Trigonal SrVAsO6 from first principles

SrVAsO6 was derived from PbVAsO6 (P312) by replacing Pb by Sr.

We optimised the atoms and lattice with plane-wave r2SCAN in our DFT code, keeping the symmetry. For comparison we relaxed it with the hybrid HSE06 (our DFT code) and PBEsol (our DFT code).

Computing times, on virtual CPUs of a shared AMD EPYC server
Method | k-points | One run
r2SCAN (our DFT code) | 7×7×6 | 71 s on 1 CPU
r2SCAN (VASP) | 7×7×6 | not given
PBEsol (our DFT code) | 7×7×6 | 43 s on 1 CPU
r2SCAN+rVV10 (our DFT code) | 7×7×6 | 38 s on 1 CPU
TASK (VASP) | 7×7×6 | not given
DD-RSH-CAM (our DFT code) | 4×4×3 | 60 s on 1 CPU
HSE06 (our DFT code) | 7×7×6 | 95 s on 4 CPUs
RPA@r2SCAN (VASP) | n/a | not given
PBEsol+DMFT (w2dynamics) | 10×10×8 | not given
One run is the wall time to compute the 9-atom cell from scratch, at fixed geometry with those k-points, plus any analysis of its bands, orbitals and charges, which differs between methods. One run of DD-RSH-CAM (our DFT code) leaves out the run for its permittivity. The RPA's time for a cell covers about twenty starts of its program, on the primitive cell and several k-meshes, which count as one run. DMFT's k-points and times are for primitive cells, which can have fewer atoms, and one run covers its bands and all the iterations of its loop.

Property | Method and value
Band gap (eV) | r2SCAN gives 1.96, HSE06 gives 3.18, PBEsol gives 1.61
Formation energy (eV/atom) | r2SCAN gives −2.322, HSE06 gives −2.182, PBEsol gives −2.212
Volume per atom (Å³) | r2SCAN gives 12.66, HSE06 gives 12.59, PBEsol gives 12.60
Bulk modulus (GPa) | HSE06 gives 118, PBEsol gives 112
Harmonic-mean electron mass (m_e) | r2SCAN gives 1.118, HSE06 gives 1.068, PBEsol gives 0.970
Shear modulus (GPa) | HSE06 gives 50, PBEsol gives 46

In r2SCAN the gap is indirect; the valence edge is mainly O p; the conduction edge is mainly V d. The hybrid DD-RSH-CAM in our DFT code disagrees on the band gap, giving 4.58 eV. Dynamical mean-field theory (PBEsol+DMFT in w2dynamics; U = 5.8 eV and J = 0.64 eV on V d; a static U of 2 eV on As p and 8 eV on O p) describes the paramagnet at 600 K. Such results depend on U and J, and a gap is typically 0.6 eV off. The paramagnet is an insulator, whose states are 1% V d just below the gap and 79% just above. It has a gap of about 2.4 eV and no large unscreened d moment.

At 0 K, r2SCAN finds it unstable, with imaginary vibration at the zone centre (down to 75i cm⁻¹). The RPA's numerical error is about 5 meV per atom in a crystal with a clear gap and 15 in one without, or at times three times that, so it doesn't resolve smaller differences. In RPA@r2SCAN (VASP), at the r2SCAN geometry, this crystal's formation energy from the elements is −2.303 eV/atom.

The crystal is trigonal, P312 (No. 149), with a = 4.950 Å, c = 5.370 Å. Its sites are O 6l (0.6145, 0.0062, 0.306); V 1d (1/3, 2/3, 1/2); As 1f (2/3, 1/3, 1/2); Sr 1a (0, 0, 0). Sr has 6 O at 2.53 Å; V has 6 O at 1.87 Å; As has 6 O at 1.83 Å.